Relaxed structures: ZnSnF6

In ZnSnF6, one Sn atom in 4 was replaced by Hf or Pb. All runs used one cell of 32 atoms, in which the atoms and the lattice relaxed.

ZnSnF6 (Pm), relaxed in PBE:
{"group": "Pm", "cell": {"a": 4.201, "b": 5.688, "c": 5.049, "beta": 114.21}, "sites": [["F", "1a", 0.9791, 0, 0.2869], ["F", "1b", 0.981, 0.5, 0.2405], ["F", "2c", 0.3355, 0.2365, 0.9736], ["F", "2c", 0.6355, 0.2439, 0.5923], ["Sn", "1a", 0.4741, 0, 0.2874], ["Zn", "1b", 0.6237, 0.5, 0.8755]]}

Hf substituting for Sn in ZnSnF6 (Pm), 1 in 4, relaxed in PBE:
32
Lattice="5.7043 -3.299 -3.837 5.7043 3.299 3.837 0 -6.8327 3.7916" pbc="T T T"
F 5.704 -5.914 -1.177
F 2.869 -0.901 -1.001
F 8.54 -0.901 -1.001
F 4.335 -3.09 0.199
F 7.073 -3.09 0.199
Hf 5.704 -6.871 0.65
Sn 5.704 -1.766 0.715
F 4.332 -5.652 1.429
F 7.076 -5.652 1.429
F 4.365 -0.461 1.357
F 7.043 -0.461 1.357
F 1.341 -0.43 1.354
F 10.067 -0.43 1.354
F 5.704 -7.81 2.568
F 5.704 -2.652 2.638
Zn 2.832 -5.882 2.842
Zn 8.577 -5.882 2.842
F 2.805 -2.377 2.834
F 8.604 -2.377 2.834
Zn 2.864 -0.541 2.857
Zn 8.544 -0.541 2.857
F 4.302 -4.858 3.943
F 7.107 -4.858 3.943
F 1.432 -4.842 3.88
F 9.977 -4.842 3.88
F 4.337 0.235 4.04
F 7.071 0.235 4.04
Sn 5.704 -3.589 4.491
Sn 5.704 1.561 4.561
F 4.351 -2.338 5.192
F 7.058 -2.338 5.192
F 5.704 -4.461 6.443

Pb substituting for Sn in ZnSnF6 (Pm), 1 in 4, relaxed in PBE:
32
Lattice="5.6931 -3.3156 -3.863 5.6931 3.3156 3.863 0 -6.9091 3.8531" pbc="T T T"
F 5.693 -6.067 -1.345
F 4.292 -3.121 0.134
F 7.094 -3.121 0.134
Pb 5.693 -6.879 0.713
Sn 5.693 -1.855 0.726
F 4.322 -5.479 1.434
F 7.064 -5.479 1.434
F 1.36 -0.574 1.387
F 4.327 -0.611 1.428
F 7.059 -0.611 1.428
F 10.026 -0.574 1.387
F 5.693 -2.762 2.665
F 5.693 -7.817 2.776
F 2.874 -7.561 2.822
F 8.512 -7.561 2.822
Zn 2.864 -5.727 2.874
Zn 8.522 -5.727 2.874
F 2.784 -2.636 2.923
F 8.602 -2.636 2.923
Zn 2.832 -0.79 2.872
Zn 8.554 -0.79 2.872
F 4.282 0.238 3.935
F 7.104 0.238 3.935
F 1.425 -4.989 4.055
F 9.961 -4.989 4.055
F 4.317 -4.895 4.083
F 7.069 -4.895 4.083
Sn 5.693 1.498 4.524
Sn 5.693 -3.575 4.596
F 4.354 -2.271 5.236
F 7.033 -2.271 5.236
F 5.693 -4.453 6.537
